Tetragonal BeCdSe2 from first principles

The starting structure is a calculated one from the Alexandria database (agm002800805).

Method
We optimised the atoms and lattice with plane-wave r2SCAN in our DFT code, keeping the symmetry. We then ran the hybrid HSE06 (VASP) on the result.

Computing times, on virtual CPUs of a shared AMD EPYC server
Method | k-points | One run
r2SCAN (our DFT code) | 6×6×6 | 67 s on 1 CPU
mBJ (VASP) | 6×6×6 | not given
HLE17 (VASP) | 6×6×6 | not given
HSE06 (VASP) | 3×3×3 | not given
DD-RSH-CAM (VASP) | 3×3×3 | not given
One run is the wall time to compute the 8-atom cell from scratch, at fixed geometry with those k-points, plus any analysis of its bands, orbitals and charges, which differs between methods. One run of DD-RSH-CAM (VASP) leaves out the run for its permittivity.

For the thermal conductivity, force constants were fitted to randomly displaced supercells, with k-meshes of their own, for the phonons' Boltzmann equation with three-phonon, four-phonon and isotope scattering. The crystal is perfect, ordered and at its 0 K volume, and conduction and scattering by electrons are left out. With r2SCAN or PBEsol, half of about 90 measured crystals came within a fifth and nine in ten within a factor of 2, not counting the softest and most anharmonic, for which no value is given. A random alloy can conduct several times less than an ordered one, and tens of times less if its masses differ widely. A learned potential lacks long-range dipole forces, and is typically 10 to 25% from DFT.

Structure
The crystal is tetragonal (I-42d). Its primitive cell in extended XYZ format, in Å:
8
Lattice="-2.8656 2.8656 5.4014 2.8656 -2.8656 5.4014 2.8656 2.8656 -5.4014" pbc="T T T"
Be 2.866 0 2.701
Be 0 0 5.401
Se 1.433 1.096 4.051
Se 3.962 1.433 1.35
Se 1.433 1.77 -1.35
Se -1.096 1.433 6.752
Cd 0 2.866 2.701
Cd 0 0 0

Stability
At 0 K, r2SCAN finds no imaginary vibration at the zone centre.

Properties
Band gap (eV): r2SCAN gives 2.32, HSE06 gives 2.80
Formation energy (eV/atom): r2SCAN gives −0.823
Volume per atom (Å³): r2SCAN gives 22.18
Mean lattice thermal conductivity at 300 K (W/(m K)): r2SCAN gives 7.1

In r2SCAN the gap is direct; the valence edge is mainly Se p; the conduction edge is mainly Cd s and Se s.